Relaxed structures: CuMnSb

A uniaxial stress strained CuMnSb along [001]. Positive strain is tensile. Indices refer to the conventional cell of the ordered crystal (I-4m2). The atoms and the rest of the lattice relaxed, so that the only stress is the imposed one.

CuMnSb (I-4m2), -2% uniaxial strain along [001], spin-polarized, relaxed in PBEsol (VASP):
{"group": "I-4m2", "cell": {"a": 4.274, "c": 5.82}, "sites": [["Cu", "2d", 0, 0.5, 0.75], ["Mn", "2b", 0, 0, 0.5], ["Sb", "2a", 0, 0, 0]]}

CuMnSb (I-4m2), -1% uniaxial strain along [001], spin-polarized, relaxed in PBEsol (VASP):
{"group": "I-4m2", "cell": {"a": 4.259, "c": 5.879}, "sites": [["Cu", "2d", 0, 0.5, 0.75], ["Mn", "2b", 0, 0, 0.5], ["Sb", "2a", 0, 0, 0]]}

CuMnSb (I-4m2), +1% uniaxial strain along [001], spin-polarized, relaxed in PBEsol (VASP):
{"group": "I-4m2", "cell": {"a": 4.228, "c": 5.998}, "sites": [["Cu", "2d", 0, 0.5, 0.75], ["Mn", "2b", 0, 0, 0.5], ["Sb", "2a", 0, 0, 0]]}

CuMnSb (I-4m2), +2% uniaxial strain along [001], spin-polarized, relaxed in PBEsol (VASP):
{"group": "I-4m2", "cell": {"a": 4.213, "c": 6.057}, "sites": [["Cu", "2d", 0, 0.5, 0.75], ["Mn", "2b", 0, 0, 0.5], ["Sb", "2a", 0, 0, 0]]}

CuMnSb (I-4m2), +2% uniaxial strain along [001], other dimensions held, spin-polarized, relaxed in PBEsol (VASP):
{"group": "I-4m2", "cell": {"a": 4.243, "c": 6.057}, "sites": [["Cu", "2d", 0, 0.5, 0.75], ["Mn", "2b", 0, 0, 0.5], ["Sb", "2a", 0, 0, 0]]}
